W4Te3SSe4 (Pm)

This crystal was modelled from WSSe (Pm; itself made from WSe2 by substitution) by replacing 75% of the S by Te in an ordered pattern.

Structure relaxed by r2SCAN+rVV10 in the program VASP. Also run on that structure: the hybrid HSE06@PBE (GPAW). Relaxed separately: rev-vdW-DF2 (VASP).

Computing times, on virtual CPUs of a shared Intel Xeon server
Method | k-points | One run
r2SCAN+rVV10 (VASP) | 4×7×2 | not given
rev-vdW-DF2 (VASP) | 4×7×2 | not given
r2SCAN (VASP) | 4×7×2 | not given
HSE06@PBE (GPAW) | 2×4×1 | 1.7 min on 2 CPUs
One run is the wall time to compute the 12-atom cell from scratch, at fixed geometry with those k-points, plus any analysis of its bands, orbitals and charges, which differs between methods.

Spin-orbit coupling is left out of the properties listed below, though the crystal holds Te and W. The formation energy's elemental references include the S8 molecule.

data_W4Te3SSe4
_symmetry_space_group_name_H-M 'Pm'
_symmetry_Int_Tables_number 6
_cell_length_a 5.816
_cell_length_b 3.375
_cell_length_c 13.716
_cell_angle_alpha 90
_cell_angle_beta 91.53
_cell_angle_gamma 90
loop_
_atom_site_label
_atom_site_fract_x
_atom_site_fract_y
_atom_site_fract_z
Te1 0.8055 0.5 0.1117
Te2 0.1941 0.5 0.8826
Te3 0.3226 0 0.39
S1 0.309 0 0.1438
Se1 0.6916 0 0.8648
Se2 0.8238 0.5 0.3671
Se3 0.6793 0 0.6236
Se4 0.1753 0.5 0.6271
W1 0.8471 0.5 0.7453
W2 0.6443 0 0.2499
W3 0.3551 0 0.7446
W4 0.1524 0.5 0.2497

Property | Method and value
Band gap (eV) | r2SCAN+rVV10 gives 0.98, HSE06@PBE gives 1.27, rev-vdW-DF2 gives 0.82
Formation energy (eV/atom) | r2SCAN+rVV10 gives −0.437, rev-vdW-DF2 gives −0.400
Volume per atom (Å³) | r2SCAN+rVV10 gives 22.43, rev-vdW-DF2 gives 22.19
Harmonic-mean electron mass (m_e) | r2SCAN+rVV10 gives 0.478
Harmonic-mean hole mass (m_e) | r2SCAN+rVV10 gives 1.02

In r2SCAN+rVV10 the gap is indirect; the valence edge is mainly W d; the conduction edge is mainly W d.